In4ScAlAs4N2 (P3m1)

This crystal was built from In4GaAlN6 (P3m1; itself made from InN by substitution) by replacing Ga by Sc, then replacing 66.7% of the N by As in an ordered pattern.

Structure relaxed by PBEsol in a DFT program. Relaxed separately: the machine-learned potential PET-MAD-S 1.6 and r2SCAN.

Computing times, on virtual CPUs of a shared Intel Xeon (Granite Rapids) server
Method | k-points | One run
PBEsol | 10×10×2 | 3.8 min on 1 CPU
r2SCAN | 10×10×2 | 2.1 min on 1 CPU
HSE06 | 6×6×1 | 4.6 min on 2 CPUs
PET-MAD-S 1.6 | n/a | under 1 s on 1 CPU
One run is the wall time to compute the 12-atom cell from scratch, at fixed geometry with those k-points, plus any analysis of its bands, orbitals and charges, which differs between methods.

The density of states is a broadened average over interpolated bands, and can be 20% or more from the value at the Fermi level itself.

data_In4ScAlAs4N2
_symmetry_space_group_name_H-M 'P3m1'
_symmetry_Int_Tables_number 156
_cell_length_a 3.978
_cell_length_b 3.978
_cell_length_c 19.622
_cell_angle_alpha 90
_cell_angle_beta 90
_cell_angle_gamma 120
loop_
_atom_site_label
_atom_site_fract_x
_atom_site_fract_y
_atom_site_fract_z
As1 0.6667 0.3333 0.2855
N1 0.3333 0.6667 0.1263
N2 0.6667 0.3333 0.6158
As2 0.3333 0.6667 0.4751
As3 0.6667 0.3333 0.9659
As4 0.3333 0.6667 0.7772
Al1 0.6667 0.3333 0.5204
Sc1 0.3333 0.6667 0.0235
In1 0.6667 0.3333 0.1512
In2 0.3333 0.6667 0.3419
In3 0.6667 0.3333 0.8345
In4 0.3333 0.6667 0.6428

At 0 K, PET-MAD-S 1.6 finds no imaginary vibration in a supercell of 48 atoms. Its PBEsol energy of mixing from In4ScAlN6 and In4ScAlAs6 in the P3m1 structure is +164 meV/atom.

Formation energy (eV/atom): PBEsol gives −0.203, PET-MAD-S 1.6 gives −0.374, r2SCAN gives −0.365
Volume per atom (Å³): PBEsol gives 22.41, PET-MAD-S 1.6 gives 22.64, r2SCAN gives 22.70
Bulk modulus (GPa): PET-MAD-S 1.6 gives 73
Density of states within 0.4 eV of E_F (states/eV per atom): PBEsol gives 0.11, r2SCAN gives 0.08

It has no band gap in PBEsol.